Relaxed structures: Zr4S2Se5Te

Biaxial strain was applied to Zr4S2Se5Te in the (0001) plane. Positive strain is tensile. Indices refer to the conventional cell of the ordered crystal (P3m1). The atoms and the rest of the lattice relaxed, so that the only stress is the imposed one.

Zr4S2Se5Te (P3m1), relaxed in rev-vdW-DF2 (VASP):
{"group": "P3m1", "cell": {"a": 3.749, "c": 24.63}, "sites": [["S", "1c", "2/3", "1/3", 0.6927], ["S", "1c", "2/3", "1/3", 0.9347], ["Se", "1b", "1/3", "2/3", 0.0572], ["Se", "1b", "1/3", "2/3", 0.5734], ["Se", "1b", "1/3", "2/3", 0.8152], ["Se", "1c", "2/3", "1/3", 0.1767], ["Se", "1c", "2/3", "1/3", 0.4432], ["Te", "1b", "1/3", "2/3", 0.3189], ["Zr", "1a", 0, 0, 0.2398], ["Zr", "1a", 0, 0, 0.5085], ["Zr", "1a", 0, 0, 0.749], ["Zr", "1a", 0, 0, 0.9908]]}

Zr4S2Se5Te (P3m1), -1.5% biaxial strain in the (0001) plane, relaxed in r2SCAN+D3(BJ) (VASP):
{"group": "P3m1", "cell": {"a": 3.72, "c": 24.881}, "sites": [["S", "1c", "2/3", "1/3", 0.6933], ["S", "1c", "2/3", "1/3", 0.9351], ["Se", "1b", "1/3", "2/3", 0.0562], ["Se", "1b", "1/3", "2/3", 0.5729], ["Se", "1b", "1/3", "2/3", 0.8144], ["Se", "1c", "2/3", "1/3", 0.1774], ["Se", "1c", "2/3", "1/3", 0.4444], ["Te", "1b", "1/3", "2/3", 0.3175], ["Zr", "1a", 0, 0, 0.2397], ["Zr", "1a", 0, 0, 0.5088], ["Zr", "1a", 0, 0, 0.7493], ["Zr", "1a", 0, 0, 0.991]]}

Zr4S2Se5Te (P3m1), -1.5% biaxial strain in the (0001) plane, relaxed in rev-vdW-DF2 (VASP):
{"group": "P3m1", "cell": {"a": 3.693, "c": 24.801}, "sites": [["S", "1c", "2/3", "1/3", 0.692], ["S", "1c", "2/3", "1/3", 0.9339], ["Se", "1b", "1/3", "2/3", 0.0577], ["Se", "1b", "1/3", "2/3", 0.5742], ["Se", "1b", "1/3", "2/3", 0.8158], ["Se", "1c", "2/3", "1/3", 0.1757], ["Se", "1c", "2/3", "1/3", 0.4428], ["Te", "1b", "1/3", "2/3", 0.3195], ["Zr", "1a", 0, 0, 0.2397], ["Zr", "1a", 0, 0, 0.5087], ["Zr", "1a", 0, 0, 0.7491], ["Zr", "1a", 0, 0, 0.9909]]}

Zr4S2Se5Te (P3m1), -0.75% biaxial strain in the (0001) plane, relaxed in r2SCAN+D3(BJ) (VASP):
{"group": "P3m1", "cell": {"a": 3.748, "c": 24.791}, "sites": [["S", "1c", "2/3", "1/3", 0.6936], ["S", "1c", "2/3", "1/3", 0.9355], ["Se", "1b", "1/3", "2/3", 0.056], ["Se", "1b", "1/3", "2/3", 0.5725], ["Se", "1b", "1/3", "2/3", 0.8141], ["Se", "1c", "2/3", "1/3", 0.1779], ["Se", "1c", "2/3", "1/3", 0.4446], ["Te", "1b", "1/3", "2/3", 0.3172], ["Zr", "1a", 0, 0, 0.2398], ["Zr", "1a", 0, 0, 0.5087], ["Zr", "1a", 0, 0, 0.7492], ["Zr", "1a", 0, 0, 0.9909]]}

Zr4S2Se5Te (P3m1), -0.75% biaxial strain in the (0001) plane, relaxed in rev-vdW-DF2 (VASP):
{"group": "P3m1", "cell": {"a": 3.721, "c": 24.716}, "sites": [["S", "1c", "2/3", "1/3", 0.6924], ["S", "1c", "2/3", "1/3", 0.9342], ["Se", "1b", "1/3", "2/3", 0.0574], ["Se", "1b", "1/3", "2/3", 0.5738], ["Se", "1b", "1/3", "2/3", 0.8155], ["Se", "1c", "2/3", "1/3", 0.1762], ["Se", "1c", "2/3", "1/3", 0.443], ["Te", "1b", "1/3", "2/3", 0.3192], ["Zr", "1a", 0, 0, 0.2398], ["Zr", "1a", 0, 0, 0.5086], ["Zr", "1a", 0, 0, 0.7491], ["Zr", "1a", 0, 0, 0.9908]]}

Zr4S2Se5Te (P3m1), +0.75% biaxial strain in the (0001) plane, relaxed in r2SCAN+D3(BJ) (VASP):
{"group": "P3m1", "cell": {"a": 3.804, "c": 24.616}, "sites": [["S", "1c", "2/3", "1/3", 0.6944], ["S", "1c", "2/3", "1/3", 0.9361], ["Se", "1b", "1/3", "2/3", 0.0553], ["Se", "1b", "1/3", "2/3", 0.572], ["Se", "1b", "1/3", "2/3", 0.8136], ["Se", "1c", "2/3", "1/3", 0.1785], ["Se", "1c", "2/3", "1/3", 0.4452], ["Te", "1b", "1/3", "2/3", 0.3167], ["Zr", "1a", 0, 0, 0.2397], ["Zr", "1a", 0, 0, 0.5087], ["Zr", "1a", 0, 0, 0.7491], ["Zr", "1a", 0, 0, 0.9908]]}

Zr4S2Se5Te (P3m1), +0.75% biaxial strain in the (0001) plane, relaxed in rev-vdW-DF2 (VASP):
{"group": "P3m1", "cell": {"a": 3.778, "c": 24.543}, "sites": [["S", "1c", "2/3", "1/3", 0.6931], ["S", "1c", "2/3", "1/3", 0.9351], ["Se", "1b", "1/3", "2/3", 0.0569], ["Se", "1b", "1/3", "2/3", 0.5731], ["Se", "1b", "1/3", "2/3", 0.8149], ["Se", "1c", "2/3", "1/3", 0.1771], ["Se", "1c", "2/3", "1/3", 0.4434], ["Te", "1b", "1/3", "2/3", 0.3185], ["Zr", "1a", 0, 0, 0.2399], ["Zr", "1a", 0, 0, 0.5084], ["Zr", "1a", 0, 0, 0.7489], ["Zr", "1a", 0, 0, 0.9908]]}

Zr4S2Se5Te (P3m1), +1.5% biaxial strain in the (0001) plane, relaxed in r2SCAN+D3(BJ) (VASP):
{"group": "P3m1", "cell": {"a": 3.833, "c": 24.525}, "sites": [["S", "1c", "2/3", "1/3", 0.6947], ["S", "1c", "2/3", "1/3", 0.9364], ["Se", "1b", "1/3", "2/3", 0.055], ["Se", "1b", "1/3", "2/3", 0.5717], ["Se", "1b", "1/3", "2/3", 0.8133], ["Se", "1c", "2/3", "1/3", 0.1788], ["Se", "1c", "2/3", "1/3", 0.4455], ["Te", "1b", "1/3", "2/3", 0.3165], ["Zr", "1a", 0, 0, 0.2396], ["Zr", "1a", 0, 0, 0.5087], ["Zr", "1a", 0, 0, 0.7491], ["Zr", "1a", 0, 0, 0.9907]]}

Zr4S2Se5Te (P3m1), +1.5% biaxial strain in the (0001) plane, relaxed in rev-vdW-DF2 (VASP):
{"group": "P3m1", "cell": {"a": 3.806, "c": 24.442}, "sites": [["S", "1c", "2/3", "1/3", 0.6934], ["S", "1c", "2/3", "1/3", 0.9354], ["Se", "1b", "1/3", "2/3", 0.0567], ["Se", "1b", "1/3", "2/3", 0.5727], ["Se", "1b", "1/3", "2/3", 0.8146], ["Se", "1c", "2/3", "1/3", 0.1776], ["Se", "1c", "2/3", "1/3", 0.4435], ["Te", "1b", "1/3", "2/3", 0.3182], ["Zr", "1a", 0, 0, 0.2399], ["Zr", "1a", 0, 0, 0.5083], ["Zr", "1a", 0, 0, 0.7489], ["Zr", "1a", 0, 0, 0.9908]]}

Zr4S2Se5Te (P3m1), +1.5% biaxial strain in the (0001) plane, other dimensions held, relaxed in r2SCAN+D3(BJ) (VASP):
{"group": "P3m1", "cell": {"a": 3.833, "c": 24.702}, "sites": [["S", "1c", "2/3", "1/3", 0.695], ["S", "1c", "2/3", "1/3", 0.9369], ["Se", "1b", "1/3", "2/3", 0.0547], ["Se", "1b", "1/3", "2/3", 0.5712], ["Se", "1b", "1/3", "2/3", 0.8129], ["Se", "1c", "2/3", "1/3", 0.1792], ["Se", "1c", "2/3", "1/3", 0.4458], ["Te", "1b", "1/3", "2/3", 0.316], ["Zr", "1a", 0, 0, 0.2397], ["Zr", "1a", 0, 0, 0.5086], ["Zr", "1a", 0, 0, 0.7491], ["Zr", "1a", 0, 0, 0.9909]]}

Zr4S2Se5Te (P3m1), +1.5% biaxial strain in the (0001) plane, other dimensions held, relaxed in rev-vdW-DF2 (VASP):
{"group": "P3m1", "cell": {"a": 3.806, "c": 24.629}, "sites": [["S", "1c", "2/3", "1/3", 0.6938], ["S", "1c", "2/3", "1/3", 0.9359], ["Se", "1b", "1/3", "2/3", 0.0564], ["Se", "1b", "1/3", "2/3", 0.5721], ["Se", "1b", "1/3", "2/3", 0.8142], ["Se", "1c", "2/3", "1/3", 0.1781], ["Se", "1c", "2/3", "1/3", 0.4438], ["Te", "1b", "1/3", "2/3", 0.3178], ["Zr", "1a", 0, 0, 0.24], ["Zr", "1a", 0, 0, 0.5081], ["Zr", "1a", 0, 0, 0.7489], ["Zr", "1a", 0, 0, 0.9909]]}
